NbAu3 (Fm-3m)

NbAu3 was modelled from Nb (Im-3m) by replacing 75% of the Nb by Au in an ordered pattern.

Method
The geometry is from PBE (VASP, 450 eV cutoff) under symmetry constraints. Values from the machine-learned potential MACE-MPA-0 follow a separate relaxation.

Computing times, on virtual CPUs of a shared server
Method | k-points | One run
PBE (VASP) | 11×11×11 | not given
r2SCAN (GPAW) | 11×11×11 | 3 min on 2 CPUs
MACE-MPA-0 | n/a | under 1 s on 1 CPU
One run is the wall time to compute the 4-atom cell from scratch, at fixed geometry with those k-points, plus any analysis of its bands, orbitals and charges, which differs between methods.

A machine-learned potential finds that this structure, once disturbed, distorts and gains at least 28 meV per atom. The plasma energy is the unscreened one, from the bands' slopes on the Fermi surface, which was sampled on a fine grid of its own, and not on the k-mesh. It is not the plasmon's energy, which is shifted by transitions between bands. Among metals that have been measured, Drude fits to optical data mostly come within 10% of such values for simple and noble metals. They are up to about 40% lower for transition metals and their compounds, and lower still for strongly correlated ones. Spin-orbit coupling can matter with Au: in tests on metals with 5d elements, it lowered the plasma energy by 5% typically and 17% at most. The product ρλ of resistivity and mean free path follows from the Fermi surface alone, which was sampled on a fine grid of its own, and not on the k-mesh. It assumes one mean free path λ for all electrons, and gives neither ρ nor λ by itself. The smaller it is, the less resistivity a thin film's or wire's surfaces add. As a guide to real films it is rough: among metals that have been measured, fits to resistivity against thickness match it for some, and are larger for most, at times tenfold. Spin-orbit coupling can matter with Au: in tests on W and Pt, it raised ρλ by 10 to 25%.

Structure
The crystal is cubic (Fm-3m). Its primitive cell in POSCAR format:
NbAu3
1.0
-3.2875 -3.2875 0
-3.2875 0 -3.2875
0 -3.2875 -3.2875
Au Nb
3 1
Direct
0 0 0
0.25 0.25 0.25
0.5 0.5 0.5
0.75 0.75 0.75

Stability
At 0 K, PBE finds almost no stiffness against one strain.

Properties
Formation energy (eV/atom): PBE gives −0.035, MACE-MPA-0 gives −0.002
Volume per atom (Å³): PBE gives 17.77, MACE-MPA-0 gives 17.97
Drude plasma energy (mean over directions), in eV: PBE gives 4.16
Resistivity times mean free path, ρλ (mean over directions), in 10⁻¹⁶ Ω m²: PBE gives 14.49

It has no band gap in PBE, and the states at the Fermi level are mainly Nb d and Au d.